Orthorhombic TaMo2CN2 from first principles

TaMo2CN2 was built from TaW2CN2 (Amm2; itself made from WN by substitution) by replacing W by Mo.

The geometry is from PBE (VASP, 520 eV cutoff) under symmetry constraints. Values from the machine-learned potential MACE-MPA-0 follow a separate relaxation.

Computing times, on virtual CPUs of a shared server
Method | k-points | One run
PBE (VASP) | 14×9×9 | 1.9 min on 1 CPU
r2SCAN (VASP) | 14×9×9 | 3.1 min on 2 CPUs
MACE-MPA-0 | n/a | under 1 s on 1 CPU
One run is the wall time to compute the 6-atom cell from scratch, at fixed geometry with those k-points, plus any analysis of its bands, orbitals and charges, which differs between methods.

The density of states is a broadened average over interpolated bands, and can be 20% or more from the value at the Fermi level itself. The formation energy's elemental references include diamond-cubic C.

Method | Formation energy (eV/atom) | Volume per atom (Å³) | Bulk modulus (GPa) | Density of states at E_F (states/eV per atom)
PBE | −0.579 | 10.53 | n/a | 0.37
MACE-MPA-0 | −0.469 | 10.34 | 402 | n/a

It has no band gap in PBE, and the states at the Fermi level are mainly Mo d.

At 0 K, MACE-MPA-0 finds no imaginary vibration in a supercell of 48 atoms.

data_TaMo2CN2
_symmetry_space_group_name_H-M 'Amm2'
_symmetry_Int_Tables_number 38
_cell_length_a 2.839
_cell_length_b 8.771
_cell_length_c 5.072
_cell_angle_alpha 90
_cell_angle_beta 90
_cell_angle_gamma 90
loop_
_atom_site_label
_atom_site_fract_x
_atom_site_fract_y
_atom_site_fract_z
C1 0 0 0.0028
N1 0 0.1666 0.4999
Ta1 0.5 0 0.6654
Mo1 0.5 0.1666 0.166